Relaxed structures: Y3Ge4

In Y3Ge4, a fraction x of the Ge atoms was replaced by Sn. Every composition used one cell of 14 atoms with 8 of these sites, and the atoms and the lattice relaxed.

Y3Ge4 (Cmcm), relaxed in r2SCAN (VASP):
{"group": "Cmcm", "cell": {"a": 4.073, "b": 10.67, "c": 14.256}, "sites": [["Ge", "4a", 0, 0, 0], ["Ge", "4c", 0, 0.2269, 0.25], ["Ge", "8f", 0, 0.3797, 0.1091], ["Y", "4c", 0, 0.0458, 0.75], ["Y", "8f", 0, 0.3308, 0.5965]]}

Y3Ge4 (Cmcm), relaxed in PBEsol (GPAW):
{"group": "Cmcm", "cell": {"a": 4.008, "b": 10.591, "c": 14.126}, "sites": [["Ge", "4a", 0, 0, 0], ["Ge", "4c", 0, 0.2293, 0.25], ["Ge", "8f", 0, 0.3826, 0.1081], ["Y", "4c", 0, 0.0423, 0.75], ["Y", "8f", 0, 0.3284, 0.5971]]}

Y3Ge4 (Cmcm), relaxed in SG4 (VASP):
{"group": "Cmcm", "cell": {"a": 4.004, "b": 10.589, "c": 14.107}, "sites": [["Ge", "4a", 0, 0, 0], ["Ge", "4c", 0, 0.2316, 0.25], ["Ge", "8f", 0, 0.3839, 0.1079], ["Y", "4c", 0, 0.0405, 0.75], ["Y", "8f", 0, 0.3272, 0.5972]]}

Y3SnGe3 (Cmcm), relaxed in PBEsol (GPAW):
{"group": "Cmcm", "cell": {"a": 4.134, "b": 10.718, "c": 14.146}, "sites": [["Ge", "4c", 0, 0.2265, 0.25], ["Ge", "8f", 0, 0.3813, 0.1107], ["Sn", "4a", 0, 0, 0], ["Y", "4c", 0, 0.0416, 0.75], ["Y", "8f", 0, 0.3216, 0.6006]]}

Y3SnGe3 (Cmcm), relaxed in SG4 (VASP):
{"group": "Cmcm", "cell": {"a": 4.136, "b": 10.715, "c": 14.13}, "sites": [["Ge", "4c", 0, 0.2286, 0.25], ["Ge", "8f", 0, 0.3823, 0.1106], ["Sn", "4a", 0, 0, 0], ["Y", "4c", 0, 0.0401, 0.75], ["Y", "8f", 0, 0.3207, 0.6007]]}

Y3Sn2Ge2 (Cmcm), relaxed in PBEsol (GPAW):
{"group": "Cmcm", "cell": {"a": 4.144, "b": 10.924, "c": 14.684}, "sites": [["Ge", "8f", 0, 0.3825, 0.1092], ["Sn", "4a", 0, 0, 0], ["Sn", "4c", 0, 0.2201, 0.25], ["Y", "4c", 0, 0.0508, 0.75], ["Y", "8f", 0, 0.3232, 0.5931]]}

Y3Sn2Ge2 (Cmcm), relaxed in SG4 (VASP):
{"group": "Cmcm", "cell": {"a": 4.143, "b": 10.933, "c": 14.686}, "sites": [["Ge", "8f", 0, 0.3836, 0.109], ["Sn", "4a", 0, 0, 0], ["Sn", "4c", 0, 0.222, 0.25], ["Y", "4c", 0, 0.0491, 0.75], ["Y", "8f", 0, 0.3223, 0.5932]]}

Y3Sn3Ge (Cmcm), unstable to distortion according to a learned potential, relaxed in PBEsol (GPAW):
{"group": "Cmcm", "cell": {"a": 4.058, "b": 11.264, "c": 15.44}, "sites": [["Ge", "4a", 0, 0, 0], ["Sn", "4c", 0, 0.2089, 0.25], ["Sn", "8f", 0, 0.3749, 0.1056], ["Y", "4c", 0, 0.0575, 0.75], ["Y", "8f", 0, 0.3427, 0.5931]]}

Y3Sn3Ge (Cmcm), unstable to distortion according to a learned potential, relaxed in SG4 (VASP):
{"group": "Cmcm", "cell": {"a": 4.04, "b": 11.298, "c": 15.491}, "sites": [["Ge", "4a", 0, 0, 0], ["Sn", "4c", 0, 0.2112, 0.25], ["Sn", "8f", 0, 0.3763, 0.1053], ["Y", "4c", 0, 0.055, 0.75], ["Y", "8f", 0, 0.3418, 0.5929]]}

Y3Sn4 (Cmcm), relaxed in PBEsol (GPAW):
{"group": "Cmcm", "cell": {"a": 4.261, "b": 11.316, "c": 15.298}, "sites": [["Sn", "4a", 0, 0, 0], ["Sn", "4c", 0, 0.2049, 0.25], ["Sn", "8f", 0, 0.3735, 0.1076], ["Y", "4c", 0, 0.0607, 0.75], ["Y", "8f", 0, 0.3361, 0.5979]]}

Y3Sn4 (Cmcm), relaxed in SG4 (VASP):
{"group": "Cmcm", "cell": {"a": 4.262, "b": 11.339, "c": 15.319}, "sites": [["Sn", "4a", 0, 0, 0], ["Sn", "4c", 0, 0.2068, 0.25], ["Sn", "8f", 0, 0.3746, 0.1075], ["Y", "4c", 0, 0.059, 0.75], ["Y", "8f", 0, 0.3352, 0.5979]]}
